Relaxed structures: Hf2ZrS6

Biaxial strain was applied to Hf2ZrS6 in the (001) plane. Positive strain is tensile. Indices refer to the conventional cell of the ordered crystal (C2/m). The atoms and the rest of the lattice relaxed, so that the only stress is the imposed one.

Hf2ZrS6 (C2/m), -1.5% biaxial strain in the (001) plane, relaxed in PBE+D3(BJ):
{"group": "C2/m", "cell": {"a": 12.898, "b": 3.562, "c": 8.559, "beta": 103.81}, "sites": [["Hf", "4i", 0.1668, 0.5, 0.8339], ["S", "4i", 0.0243, 0, 0.8058], ["S", "4i", 0.1444, 0.5, 0.5309], ["S", "4i", 0.1905, 0.5, 0.1375], ["Zr", "2c", 0, 0, 0.5]]}

Hf2ZrS6 (C2/m), -3% biaxial strain in the (001) plane, relaxed in PBE+D3(BJ):
{"group": "C2/m", "cell": {"a": 12.702, "b": 3.507, "c": 8.636, "beta": 103.79}, "sites": [["Hf", "4i", 0.1667, 0.5, 0.834], ["S", "4i", 0.021, 0, 0.8026], ["S", "4i", 0.1477, 0.5, 0.5342], ["S", "4i", 0.1872, 0.5, 0.1343], ["Zr", "2c", 0, 0, 0.5]]}

Hf2ZrS6 (C2/m), -4.5% biaxial strain in the (001) plane, relaxed in PBE+D3(BJ):
{"group": "C2/m", "cell": {"a": 12.507, "b": 3.453, "c": 8.789, "beta": 104.37}, "sites": [["Hf", "4i", 0.1667, 0.5, 0.834], ["S", "4i", 0.0171, 0, 0.7968], ["S", "4i", 0.1515, 0.5, 0.5401], ["S", "4i", 0.1835, 0.5, 0.1286], ["Zr", "2c", 0, 0, 0.5]]}

Hf2ZrS6 (C2/m), -4.5% biaxial strain in the (001) plane, other dimensions held, relaxed in PBE+D3(BJ):
{"group": "C2/m", "cell": {"a": 12.505, "b": 3.453, "c": 8.482, "beta": 103.41}, "sites": [["Hf", "4i", 0.1668, 0.5, 0.834], ["S", "4i", 0.0187, 0, 0.8055], ["S", "4i", 0.15, 0.5, 0.5312], ["S", "4i", 0.1849, 0.5, 0.1373], ["Zr", "2c", 0, 0, 0.5]]}
